Co2PdNi4 (I4mm)

The starting structure is that of Ni (Fm-3m), with 1/7 of the Ni replaced by Pd and 2/7 of the Ni replaced by Co in one ordered arrangement.

Method
We optimised the atoms and lattice with plane-wave PBEsol in our DFT code, keeping the symmetry. We then ran the hybrid HSE06 (our DFT code) and rMS-RPBEl (VASP) on the result. For comparison we relaxed it with the machine-learned potential MACE-MPA-0.

Computing times, on virtual CPUs of a shared AMD EPYC server
Method | k-points | One run
PBEsol (our DFT code) | 14×14×14 | 2.3 min on 4 CPUs
rMS-RPBEl (VASP) | 14×14×14 | not given
r2SCAN (VASP) | 14×14×14 | not given
HSE06 (our DFT code) | 11×11×11 | 2.9 min on 16 CPUs
MACE-MPA-0 | n/a | under 1 s on 1 CPU
PBEsol+DMFT (w2dynamics) | 14×14×14 | not given
One run is the wall time to compute the 7-atom cell from scratch, at fixed geometry with those k-points, plus any analysis of its bands, orbitals and charges, which differs between methods. DMFT's k-points and times are for primitive cells, which can have fewer atoms, and one run covers its bands and all the iterations of its loop.

HSE06 tends to make a metal's bands too wide and its moments too large, so a GGA is often nearer to measurement. rMS-RPBEl is a regularised meta-GGA “made simple”, meant for molecules on metals. The density of states is a broadened average over interpolated bands, and can be 20% or more from the value at the Fermi level itself. The spins were started parallel, and another order may lie lower.

Structure
The crystal is tetragonal (I4mm). Its primitive cell in POSCAR format:
Co2PdNi4
1.0
0 -2.5102 0
-2.5102 0 0
1.2551 -1.2551 -12.3039
Co Ni Pd
2 4 1
Direct
0.8593 0.1407 0.2815
0.7205 0.2795 0.5589
0.9965 0.0035 0.007
0.427 0.573 0.146
0.2895 0.7105 0.4209
0.5642 0.4358 0.8715
0.1429 0.8571 0.7142

Stability
At 0 K, MACE-MPA-0 finds no imaginary vibration at the zone centre. In PBEsol it is unstable against its elements.

Properties
Formation energy (eV/atom): PBEsol gives 0.045, MACE-MPA-0 gives 0.039
Spin moment per atom (μB): PBEsol gives 0.90, HSE06 gives 1.06, rMS-RPBEl gives 0.96
Volume per atom (Å³): PBEsol gives 11.08, MACE-MPA-0 gives 11.67
Bulk modulus (GPa): MACE-MPA-0 gives 207
Density of states at E_F (states/eV per atom): PBEsol gives 1.33, HSE06 gives 0.41, rMS-RPBEl gives 0.94

It has no band gap in PBEsol, and the states at the Fermi level are mainly Ni d and Co d. It has none in HSE06 either. Dynamical mean-field theory (PBEsol+DMFT in w2dynamics; U = 7.3 eV and J = 0.88 eV on Co d; U = 8.5 eV and J = 0.93 eV on Ni d; U = 5.1 eV and J = 0.7 eV on Pd d) describes the paramagnet at 600 K. Such results depend on U and J. The paramagnet is a metal whose quasiparticles are damped, so its mass enhancement is rough. It has a mass enhancement of 2.9 and unscreened d moments of up to 1.4 μB.